Hexagonal CaNi4Ga6 from first principles

CaNi4Ga6 was modelled from CaPd4Ga6 (P-6m2) by replacing Pd by Ni.

How was it computed?
We optimised the atoms and lattice with plane-wave r2SCAN in our DFT code, keeping the symmetry. For comparison we relaxed it with the hybrid HSE06 (our DFT code), the machine-learned potential PET-OMat-S and the hybrid HISS (our DFT code).

Computing times, on virtual CPUs of a shared AMD EPYC server
Method | k-points | One run
r2SCAN (our DFT code) | 5×5×8 | 65 s on 1 CPU
r2SCAN+rVV10 (VASP) | 5×5×8 | not given
OFR2 (VASP) | 5×5×8 | not given
HSE06 (our DFT code) | 5×5×8 | 86 s on 6 CPUs
HISS (our DFT code) | 5×5×8 | 84 s on 6 CPUs
PET-OMat-S | n/a | 1 s on 1 CPU
PBEsol+DMFT (w2dynamics) | 8×6×6 | not given
One run is the wall time to compute the 11-atom cell from scratch, at fixed geometry with those k-points, plus any analysis of its bands, orbitals and charges, which differs between methods. DMFT's k-points and times are for primitive cells, which can have fewer atoms, and one run covers its bands and all the iterations of its loop.

The properties listed below are for a state with no moment on Ni. HSE06 tends to make a metal's bands too wide and its moments too large, so a GGA is often nearer to measurement. HISS tends to make a metal's bands too wide and its moments too large, so a GGA is often nearer to measurement. HISS is a doubly range-separated hybrid on PBE, with exact exchange only at middle range. The density of states is a broadened average over interpolated bands, and can be 20% or more from the value at the Fermi level itself.

Where are the atoms?
The crystal is hexagonal, P-6m2 (No. 187), with a = 6.894 Å, c = 3.917 Å. Its sites are Ca 1e (2/3, 1/3, 0); Ga 3j (0.2007, 0.4015, 0), 3k (0.2703, 0.1351, 1/2); Ni 1a (0, 0, 0), 3k (0.0911, 0.5455, 1/2).

What is known of its stability?
At 0 K, PBEsol in our DFT code finds no imaginary vibration at the zone centre.

What does the calculation predict?
Formation energy (eV/atom): r2SCAN gives −0.402, HSE06 gives −0.432, PET-OMat-S gives −0.397
Volume per atom (Å³): r2SCAN gives 14.66, HSE06 gives 14.78, PET-OMat-S gives 15.15, HISS gives 14.53
Bulk modulus (GPa): r2SCAN gives 118, PET-OMat-S gives 104
Density of states within 0.4 eV of E_F (states/eV per atom): r2SCAN gives 0.38, HSE06 gives 0.30, HISS gives 0.28
Shear modulus (GPa): r2SCAN gives 49, PET-OMat-S gives 35
Debye temperature from elasticity (K): r2SCAN gives 358, PET-OMat-S gives 306

It has no band gap in r2SCAN. It has none in HSE06 or HISS either. Dynamical mean-field theory (PBEsol+DMFT in w2dynamics; U = 8.5 eV and J = 0.93 eV on Ni d) describes the paramagnet at 600 K. Such results depend on U and J. The paramagnet is a Fermi liquid. It has a mass enhancement of 1.2 and no large unscreened d moment.